Relaxed structures: Re2FeB2

In Re2FeB2, every Fe atom was replaced by Co, Ru or Os. Each began in the structure of Re2FeB2, and the atoms and the lattice relaxed within its symmetry.

Re2FeB2 (P4/mbm), relaxed in PBEsol (Quantum ESPRESSO):
{"group": "P4/mbm", "cell": {"a": 5.348, "c": 3.432}, "sites": [["B", "4g", 0.1216, 0.3784, 0], ["Fe", "2a", 0, 0, 0], ["Re", "4h", 0.1771, 0.6771, 0.5]]}

Re2CoB2 (P4/mbm), relaxed in PBEsol (Quantum ESPRESSO):
{"group": "P4/mbm", "cell": {"a": 5.369, "c": 3.395}, "sites": [["B", "4g", 0.1195, 0.3805, 0], ["Co", "2a", 0, 0, 0], ["Re", "4h", 0.1794, 0.6794, 0.5]]}

Re2RuB2 (P4/mbm), relaxed in PBEsol (Quantum ESPRESSO):
{"group": "P4/mbm", "cell": {"a": 5.441, "c": 3.604}, "sites": [["B", "4g", 0.1178, 0.3822, 0], ["Re", "4h", 0.1721, 0.6721, 0.5], ["Ru", "2a", 0, 0, 0]]}

Re2OsB2 (P4/mbm), relaxed in PBEsol (Quantum ESPRESSO):
{"group": "P4/mbm", "cell": {"a": 5.447, "c": 3.656}, "sites": [["B", "4g", 0.1176, 0.3824, 0], ["Os", "2a", 0, 0, 0], ["Re", "4h", 0.1719, 0.6719, 0.5]]}
